Monoclinic MnPt3Ni2 from first principles

MnPt3Ni2 was built from FePt3Ni2 (P2/m; itself made from NiPt by substitution) by replacing Fe by Mn.

VASP relaxed the cell in PBEsol, with PBE PAW potentials (Mn_pv, Ni, Pt), a 500 eV cutoff, Gaussian smearing of 0.1 eV. A copy was also relaxed with the machine-learned potential PET-OMat-S.

Computing times, on virtual CPUs of a shared server
Method | k-points | Work | Runs | Total CPU time
PBEsol (VASP) | 4×11×4 | 3 cells of 12 atoms, relaxed | 26 | 9.7 h
PET-OMat-S | n/a | 3 cells of 12 atoms, relaxed, some with phonons and elastic constants | 156 | 1.1 min
This crystal was computed as one of a series. A total includes any relaxation, mostly from another method's geometry, and further runs for band edges, spin states, other properties or references, whose cells and meshes can differ.

The density of states is a broadened average over interpolated bands, and can be 20% or more from the value at the Fermi level itself. The formation energy's elemental references include antiferromagnetic fcc Mn. The spins were started parallel, and another order may lie lower.

The crystal is monoclinic (P2/m). Its primitive cell in fractional coordinates:
a, b, c = 7.64, 2.72, 8.117 Å; α, β, γ = 90°, 110.79°, 90°
Mn 0.5006 0.5 0.3248
Mn 0.4994 0.5 0.6752
Ni 0.9968 0.5 0.8334
Ni 0.0032 0.5 0.1666
Ni 0 0.5 0.5
Ni 0.5 0.5 0
Pt 0.7489 0 0.5829
Pt 0.7524 0 0.9191
Pt 0.2476 0 0.0809
Pt 0.7555 0 0.2503
Pt 0.2511 0 0.4171
Pt 0.2445 0 0.7497

Formation energy (eV/atom): PBEsol gives −0.166, PET-OMat-S gives −0.211
Spin moment per atom (μB): PBEsol gives 0.56
Volume per atom (Å³): PBEsol gives 13.14, PET-OMat-S gives 13.34
Bulk modulus (GPa): PET-OMat-S gives 185
Density of states within 0.4 eV of E_F (states/eV per atom): PBEsol gives 1.32

It has no band gap in PBEsol, and the states at the Fermi level are mainly Ni d and Pt d.

At 0 K, PET-OMat-S finds no imaginary vibration in a supercell of 48 atoms.